CdAlInS4 (I-4)

This crystal was modelled from CaIn2Te4 (I4/m) by replacing Ca by Cd, then replacing Te by S, then replacing 50% of the In by Al in an ordered pattern.

How was it computed?
Structure relaxed by HSE06 in our DFT code. Also run on that structure: LDA+SOC (VASP). Relaxed separately: r2SCAN (our DFT code).

Computing times, on virtual CPUs of a shared AMD EPYC server
Method | k-points | One run
HSE06 (our DFT code) | 5×5×5 | 78 s on 2 CPUs
r2SCAN (our DFT code) | 5×5×5 | 43 s on 1 CPU
LDA+SOC (VASP) | 5×5×5 | not given
TPSS (VASP) | 5×5×5 | not given
mBEEF (VASP) | 5×5×5 | not given
N12-SX (VASP) | 3×3×3 | not given
One run is the wall time to compute the 7-atom cell from scratch, at fixed geometry with those k-points, plus any analysis of its bands, orbitals and charges, which differs between methods. Semilocal runs correct the energies, forces and stresses of N12-SX (VASP) for a coarse k-mesh, and a single run's time leaves them out.

The formation energy's elemental references include the S8 molecule.

What does the calculation predict?
Property | Method and value
Band gap (eV) | HSE06 gives 2.70, r2SCAN gives 2.09, LDA+SOC gives 1.50
Formation energy (eV/atom) | HSE06 gives −0.833, r2SCAN gives −0.898
Volume per atom (Å³) | HSE06 gives 25.05, r2SCAN gives 24.49
Harmonic-mean electron mass (m_e) | r2SCAN gives 0.284
Harmonic-mean hole mass (m_e) | r2SCAN gives 0.79

In HSE06 the gap is indirect. Local-orbital BLYP in the program SIESTA disagrees on the volume per atom, giving 28.16 Å³. mBEEF in the program VASP disagrees on the harmonic-mean hole mass, giving 1.00 m_e.

What is known of its stability?
At 0 K, HSE06 finds no imaginary vibration at the zone centre. Its HSE06 energy of mixing from CdIn2S4 and CdAl2S4 in the I4/m structure is +4 meV/atom.

Where are the atoms?
{"space_group": "I-4 (No. 82)", "abc_angstrom": [7.416, 7.416, 6.377], "angles": [90, 90, 90], "sites": [["Cd", "2a", 0, 0, 0], ["Al", "2c", 0, 0.5, 0.25], ["In", "2d", 0.5, 0, 0.25], ["S", "8g", 0.1536, 0.3186, 0.0247]]}

Al has 4 S at 2.27 Å; Cd has 4 S at 2.63 Å; In has 4 S at 2.48 Å.